Relaxed structures: ZrMoS2Te2

In ZrMoS2Te2, every Zr atom was replaced by Ti or Hf. Each began in the structure of ZrMoS2Te2, and the atoms and the lattice relaxed within its symmetry.

ZrMoS2Te2 (P-6m2), relaxed in r2SCAN+rVV10 (VASP):
{"group": "P-6m2", "cell": {"a": 3.557, "c": 13.162}, "sites": [["Mo", "1c", "1/3", "2/3", 0], ["S", "2h", "1/3", "2/3", 0.3809], ["Te", "2g", 0, 0, 0.1363], ["Zr", "1b", 0, 0, 0.5]]}

ZrMoS2Te2 (P-6m2), relaxed in rev-vdW-DF2 (VASP):
{"group": "P-6m2", "cell": {"a": 3.548, "c": 12.889}, "sites": [["Mo", "1c", "1/3", "2/3", 0], ["S", "2h", "1/3", "2/3", 0.3778], ["Te", "2g", 0, 0, 0.1404], ["Zr", "1b", 0, 0, 0.5]]}

ZrMoS2Te2 (P-6m2), relaxed in LDA (SIESTA):
{"group": "P-6m2", "cell": {"a": 3.51, "c": 12.528}, "sites": [["Mo", "1c", "1/3", "2/3", 0], ["S", "2h", "1/3", "2/3", 0.3754], ["Te", "2g", 0, 0, 0.1447], ["Zr", "1b", 0, 0, 0.5]]}

TiMoS2Te2 (P-6m2), relaxed in r2SCAN+rVV10 (VASP):
{"group": "P-6m2", "cell": {"a": 3.439, "c": 13.063}, "sites": [["Mo", "1c", "1/3", "2/3", 0], ["S", "2h", "1/3", "2/3", 0.3872], ["Te", "2g", 0, 0, 0.1412], ["Ti", "1b", 0, 0, 0.5]]}

TiMoS2Te2 (P-6m2), relaxed in LDA (SIESTA):
{"group": "P-6m2", "cell": {"a": 3.4, "c": 12.381}, "sites": [["Mo", "1c", "1/3", "2/3", 0], ["S", "2h", "1/3", "2/3", 0.3821], ["Te", "2g", 0, 0, 0.1505], ["Ti", "1b", 0, 0, 0.5]]}

HfMoS2Te2 (P-6m2), relaxed in r2SCAN+rVV10 (VASP):
{"group": "P-6m2", "cell": {"a": 3.528, "c": 13.244}, "sites": [["Hf", "1b", 0, 0, 0.5], ["Mo", "1c", "1/3", "2/3", 0], ["S", "2h", "1/3", "2/3", 0.3829], ["Te", "2g", 0, 0, 0.1364]]}

HfMoS2Te2 (P-6m2), relaxed in LDA (SIESTA):
{"group": "P-6m2", "cell": {"a": 3.482, "c": 12.584}, "sites": [["Hf", "1b", 0, 0, 0.5], ["Mo", "1c", "1/3", "2/3", 0], ["S", "2h", "1/3", "2/3", 0.3772], ["Te", "2g", 0, 0, 0.145]]}

TiMoS2Te2 (P-6m2), held on the lattice of ZrMoS2Te2, spin-polarized, relaxed in r2SCAN+rVV10 (VASP):
{"group": "P-6m2", "cell": {"a": 3.557, "c": 13.158}, "sites": [["Mo", "1c", "1/3", "2/3", 0], ["S", "2h", "1/3", "2/3", 0.3897], ["Te", "2g", 0, 0, 0.1366], ["Ti", "1b", 0, 0, 0.5]]}

TiMoS2Te2 (P-6m2), held on the lattice of ZrMoS2Te2, spin-polarized, relaxed in rev-vdW-DF2 (VASP):
{"group": "P-6m2", "cell": {"a": 3.548, "c": 12.889}, "sites": [["Mo", "1c", "1/3", "2/3", 0], ["S", "2h", "1/3", "2/3", 0.3872], ["Te", "2g", 0, 0, 0.1408], ["Ti", "1b", 0, 0, 0.5]]}

TiMoS2Te2 (P-6m2), held on the lattice of ZrMoS2Te2, spin-polarized, relaxed in LDA (SIESTA):
{"group": "P-6m2", "cell": {"a": 3.51, "c": 12.528}, "sites": [["Mo", "1c", "1/3", "2/3", 0], ["S", "2h", "1/3", "2/3", 0.385], ["Te", "2g", 0, 0, 0.1454], ["Ti", "1b", 0, 0, 0.5]]}
